Relaxed structures: Li2O

In Li2O, a fraction x of the Li atoms was replaced by Ag. Every composition used one cell of 12 atoms with 8 of these sites, and the atoms and the lattice relaxed.

Li2O (Fm-3m), relaxed in MS-PBEl (VASP):
{"group": "Fm-3m", "cell": {"a": 4.619}, "sites": [["Li", "8c", 0.25, 0.25, 0.25], ["O", "4a", 0, 0, 0]]}

Li7AgO4 (P-43m), unstable to distortion according to a learned potential, relaxed in r2SCAN (our DFT code):
{"group": "P-43m", "cell": {"a": 4.806}, "sites": [["Ag", "1a", 0, 0, 0], ["Li", "1b", 0.5, 0.5, 0.5], ["Li", "3c", 0, 0.5, 0.5], ["Li", "3d", 0, 0, 0.5], ["O", "4e", 0.2701, 0.2701, 0.2701]]}

Li7AgO4 (P-43m), unstable to distortion according to a learned potential, relaxed in PBEsol (VASP):
{"group": "P-43m", "cell": {"a": 4.804}, "sites": [["Ag", "1a", 0, 0, 0], ["Li", "1b", 0.5, 0.5, 0.5], ["Li", "3c", 0, 0.5, 0.5], ["Li", "3d", 0, 0, 0.5], ["O", "4e", 0.2693, 0.2693, 0.2693]]}

Li7AgO4 (P-43m), unstable to distortion according to a learned potential, relaxed in MS-PBEl (VASP):
{"group": "P-43m", "cell": {"a": 4.824}, "sites": [["Ag", "1a", 0, 0, 0], ["Li", "1b", 0.5, 0.5, 0.5], ["Li", "3c", 0, 0.5, 0.5], ["Li", "3d", 0, 0, 0.5], ["O", "4e", 0.2705, 0.2705, 0.2705]]}

LiAgO (F-43m), relaxed in r2SCAN (our DFT code):
{"group": "F-43m", "cell": {"a": 5.343}, "sites": [["Ag", "4c", 0.25, 0.25, 0.25], ["Li", "4d", 0.25, 0.25, 0.75], ["O", "4a", 0, 0, 0]]}

LiAgO (F-43m), relaxed in MS-PBEl (VASP):
{"group": "F-43m", "cell": {"a": 5.392}, "sites": [["Ag", "4c", 0.25, 0.25, 0.25], ["Li", "4d", 0.25, 0.25, 0.75], ["O", "4a", 0, 0, 0]]}

LiAg3O2 (Pn-3m), unstable to distortion according to a learned potential, relaxed in MS-PBEl (VASP):
{"group": "Pn-3m", "origin": 2, "cell": {"a": 5.623}, "sites": [["Ag", "6d", 0.25, 0.25, 0.75], ["Li", "2a", 0.25, 0.25, 0.25], ["O", "4c", 0, 0, 0.5]]}

Ag2O (Fm-3m), relaxed in MS-PBEl (VASP):
{"group": "Fm-3m", "cell": {"a": 5.755}, "sites": [["Ag", "8c", 0.25, 0.25, 0.25], ["O", "4a", 0, 0, 0]]}
